Relaxed structures: WCo3

Biaxial strain was applied to WCo3 in the (0001) plane. Positive strain is tensile. The atoms and the rest of the lattice relaxed, so that the only stress is the imposed one.

WCo3 (P63/mmc), -1% biaxial strain in the (0001) plane, spin-polarized, relaxed in r2SCAN:
{"group": "P6_3/mmc", "cell": {"a": 5.002, "c": 4.133}, "sites": [["Co", "6h", 0.1628, 0.3256, 0.25], ["W", "2d", "1/3", "2/3", 0.75]]}

WCo3 (P63/mmc), -1% biaxial strain in the (0001) plane, spin-polarized, relaxed in PBEsol:
{"group": "P6_3/mmc", "cell": {"a": 4.995, "c": 4.068}, "sites": [["Co", "6h", 0.1618, 0.3235, 0.25], ["W", "2d", "1/3", "2/3", 0.75]]}

WCo3 (P63/mmc), -1% biaxial strain in the (0001) plane, spin-polarized, relaxed in r2SCAN+rVV10:
{"group": "P6_3/mmc", "cell": {"a": 4.989, "c": 4.116}, "sites": [["Co", "6h", 0.1626, 0.3252, 0.25], ["W", "2d", "1/3", "2/3", 0.75]]}

WCo3 (P63/mmc), -1% biaxial strain in the (0001) plane, spin-polarized, relaxed in HSE06 (doubtful):
{"group": "P6_3/mmc", "cell": {"a": 4.99, "c": 4.216}, "sites": [["Co", "6h", 0.1637, 0.3273, 0.25], ["W", "2d", "1/3", "2/3", 0.75]]}

WCo3 (P63/mmc), -2% biaxial strain in the (0001) plane, spin-polarized, relaxed in r2SCAN:
{"group": "P6_3/mmc", "cell": {"a": 4.952, "c": 4.158}, "sites": [["Co", "6h", 0.1628, 0.3255, 0.25], ["W", "2d", "1/3", "2/3", 0.75]]}

WCo3 (P63/mmc), -2% biaxial strain in the (0001) plane, spin-polarized, relaxed in PBEsol:
{"group": "P6_3/mmc", "cell": {"a": 4.945, "c": 4.093}, "sites": [["Co", "6h", 0.1618, 0.3236, 0.25], ["W", "2d", "1/3", "2/3", 0.75]]}

WCo3 (P63/mmc), -2% biaxial strain in the (0001) plane, spin-polarized, relaxed in r2SCAN+rVV10:
{"group": "P6_3/mmc", "cell": {"a": 4.938, "c": 4.141}, "sites": [["Co", "6h", 0.1626, 0.3252, 0.25], ["W", "2d", "1/3", "2/3", 0.75]]}

WCo3 (P63/mmc), -2% biaxial strain in the (0001) plane, spin-polarized, relaxed in HSE06 (doubtful):
{"group": "P6_3/mmc", "cell": {"a": 4.94, "c": 4.234}, "sites": [["Co", "6h", 0.1636, 0.3273, 0.25], ["W", "2d", "1/3", "2/3", 0.75]]}

WCo3 (P63/mmc), -3% biaxial strain in the (0001) plane, spin-polarized, relaxed in r2SCAN:
{"group": "P6_3/mmc", "cell": {"a": 4.901, "c": 4.183}, "sites": [["Co", "6h", 0.1628, 0.3255, 0.25], ["W", "2d", "1/3", "2/3", 0.75]]}

WCo3 (P63/mmc), -3% biaxial strain in the (0001) plane, spin-polarized, relaxed in PBEsol:
{"group": "P6_3/mmc", "cell": {"a": 4.895, "c": 4.119}, "sites": [["Co", "6h", 0.1619, 0.3238, 0.25], ["W", "2d", "1/3", "2/3", 0.75]]}

WCo3 (P63/mmc), -3% biaxial strain in the (0001) plane, spin-polarized, relaxed in r2SCAN+rVV10:
{"group": "P6_3/mmc", "cell": {"a": 4.888, "c": 4.167}, "sites": [["Co", "6h", 0.1626, 0.3253, 0.25], ["W", "2d", "1/3", "2/3", 0.75]]}

WCo3 (P63/mmc), -3% biaxial strain in the (0001) plane, spin-polarized, relaxed in HSEsol (doubtful):
{"group": "P6_3/mmc", "cell": {"a": 4.844, "c": 4.202}, "sites": [["Co", "6h", 0.1635, 0.327, 0.25], ["W", "2d", "1/3", "2/3", 0.75]]}

WCo3 (P63/mmc), -3% biaxial strain in the (0001) plane, spin-polarized, relaxed in HSE06 (doubtful):
{"group": "P6_3/mmc", "cell": {"a": 4.889, "c": 4.251}, "sites": [["Co", "6h", 0.1636, 0.3272, 0.25], ["W", "2d", "1/3", "2/3", 0.75]]}

WCo3 (P63/mmc), -3% biaxial strain in the (0001) plane, other dimensions held, spin-polarized, relaxed in r2SCAN:
{"group": "P6_3/mmc", "cell": {"a": 4.901, "c": 4.109}, "sites": [["Co", "6h", 0.1623, 0.3246, 0.25], ["W", "2d", "1/3", "2/3", 0.75]]}

WCo3 (P63/mmc), -3% biaxial strain in the (0001) plane, other dimensions held, spin-polarized, relaxed in PBEsol:
{"group": "P6_3/mmc", "cell": {"a": 4.895, "c": 4.045}, "sites": [["Co", "6h", 0.1617, 0.3233, 0.25], ["W", "2d", "1/3", "2/3", 0.75]]}

WCo3 (P63/mmc), -3% biaxial strain in the (0001) plane, other dimensions held, spin-polarized, relaxed in r2SCAN+rVV10:
{"group": "P6_3/mmc", "cell": {"a": 4.888, "c": 4.092}, "sites": [["Co", "6h", 0.1622, 0.3244, 0.25], ["W", "2d", "1/3", "2/3", 0.75]]}

WCo3 (P63/mmc), -3% biaxial strain in the (0001) plane, other dimensions held, spin-polarized, relaxed in HSE06 (doubtful):
{"group": "P6_3/mmc", "cell": {"a": 4.889, "c": 4.198}, "sites": [["Co", "6h", 0.1635, 0.3271, 0.25], ["W", "2d", "1/3", "2/3", 0.75]]}
